Relaxed structures: Sn5Ge2Si3

In Sn5Ge2Si3, every Si atom was replaced by C or Pb. Each began in the structure of Sn5Ge2Si3, and the atoms and the lattice relaxed within its symmetry.

Sn5Ge2Si3 (R3m), relaxed in r2SCAN (VASP):
{"group": "R3m", "cell": {"a": 4.282, "c": 52.614}, "sites": [["Ge", "3a", 0, 0, 0.1509], ["Ge", "3a", 0, 0, 0.4982], ["Si", "3a", 0, 0, 0.544], ["Si", "3a", 0, 0, 0.706], ["Si", "3a", 0, 0, 0.7507], ["Sn", "3a", 0, 0, 0.1003], ["Sn", "3a", 0, 0, 0.3027], ["Sn", "3a", 0, 0, 0.3564], ["Sn", "3a", 0, 0, 0.8935], ["Sn", "3a", 0, 0, 0.9472]]}

Sn5Ge2Si3 (R3m), relaxed in PBEsol (VASP):
{"group": "R3m", "cell": {"a": 4.265, "c": 52.522}, "sites": [["Ge", "3a", 0, 0, 0.5019], ["Ge", "3a", 0, 0, 0.8491], ["Si", "3a", 0, 0, 0.2493], ["Si", "3a", 0, 0, 0.2939], ["Si", "3a", 0, 0, 0.4561], ["Sn", "3a", 0, 0, 0.053], ["Sn", "3a", 0, 0, 0.1066], ["Sn", "3a", 0, 0, 0.6435], ["Sn", "3a", 0, 0, 0.697], ["Sn", "3a", 0, 0, 0.8996]]}

Sn5Ge2Si3 (R3m), relaxed in LDA (SIESTA):
{"group": "R3m", "cell": {"a": 4.252, "c": 52.261}, "sites": [["Ge", "3a", 0, 0, 0.5019], ["Ge", "3a", 0, 0, 0.8491], ["Si", "3a", 0, 0, 0.2493], ["Si", "3a", 0, 0, 0.2941], ["Si", "3a", 0, 0, 0.4559], ["Sn", "3a", 0, 0, 0.0528], ["Sn", "3a", 0, 0, 0.1064], ["Sn", "3a", 0, 0, 0.6436], ["Sn", "3a", 0, 0, 0.6972], ["Sn", "3a", 0, 0, 0.8997]]}

Sn5Ge2C3 (R3m), unstable to distortion according to a learned potential, relaxed in r2SCAN (VASP):
{"group": "R3m", "cell": {"a": 3.573, "c": 58.062}, "sites": [["C", "3a", 0, 0, 0.5301], ["C", "3a", 0, 0, 0.7248], ["C", "3a", 0, 0, 0.7505], ["Ge", "3a", 0, 0, 0.144], ["Ge", "3a", 0, 0, 0.4968], ["Sn", "3a", 0, 0, 0.0989], ["Sn", "3a", 0, 0, 0.3242], ["Sn", "3a", 0, 0, 0.3746], ["Sn", "3a", 0, 0, 0.8779], ["Sn", "3a", 0, 0, 0.9283]]}

Sn5Ge2C3 (R3m), unstable to distortion according to a learned potential, relaxed in PBEsol (VASP):
{"group": "R3m", "cell": {"a": 3.542, "c": 56.582}, "sites": [["C", "3a", 0, 0, 0.2511], ["C", "3a", 0, 0, 0.2771], ["C", "3a", 0, 0, 0.4674], ["Ge", "3a", 0, 0, 0.5014], ["Ge", "3a", 0, 0, 0.8556], ["Sn", "3a", 0, 0, 0.0672], ["Sn", "3a", 0, 0, 0.119], ["Sn", "3a", 0, 0, 0.6285], ["Sn", "3a", 0, 0, 0.6806], ["Sn", "3a", 0, 0, 0.902]]}

Sn5Ge2C3 (R3m), unstable to distortion according to a learned potential, relaxed in LDA (SIESTA):
{"group": "R3m", "cell": {"a": 3.537, "c": 56.576}, "sites": [["C", "3a", 0, 0, 0.2507], ["C", "3a", 0, 0, 0.277], ["C", "3a", 0, 0, 0.4678], ["Ge", "3a", 0, 0, 0.5018], ["Ge", "3a", 0, 0, 0.8558], ["Sn", "3a", 0, 0, 0.068], ["Sn", "3a", 0, 0, 0.1195], ["Sn", "3a", 0, 0, 0.6279], ["Sn", "3a", 0, 0, 0.6795], ["Sn", "3a", 0, 0, 0.9019]]}

Sn5Ge2Pb3 (R3m), relaxed in PBEsol (VASP):
{"group": "R3m", "cell": {"a": 4.572, "c": 56.817}, "sites": [["Ge", "3a", 0, 0, 0.1539], ["Ge", "3a", 0, 0, 0.4964], ["Pb", "3a", 0, 0, 0.5446], ["Pb", "3a", 0, 0, 0.7016], ["Pb", "3a", 0, 0, 0.7537], ["Sn", "3a", 0, 0, 0.1071], ["Sn", "3a", 0, 0, 0.2986], ["Sn", "3a", 0, 0, 0.3483], ["Sn", "3a", 0, 0, 0.8981], ["Sn", "3a", 0, 0, 0.9477]]}

Sn5Ge2Pb3 (R3m), relaxed in LDA (SIESTA):
{"group": "R3m", "cell": {"a": 4.556, "c": 56.512}, "sites": [["Ge", "3a", 0, 0, 0.1537], ["Ge", "3a", 0, 0, 0.4966], ["Pb", "3a", 0, 0, 0.545], ["Pb", "3a", 0, 0, 0.7014], ["Pb", "3a", 0, 0, 0.7536], ["Sn", "3a", 0, 0, 0.1068], ["Sn", "3a", 0, 0, 0.2986], ["Sn", "3a", 0, 0, 0.3484], ["Sn", "3a", 0, 0, 0.8982], ["Sn", "3a", 0, 0, 0.9479]]}
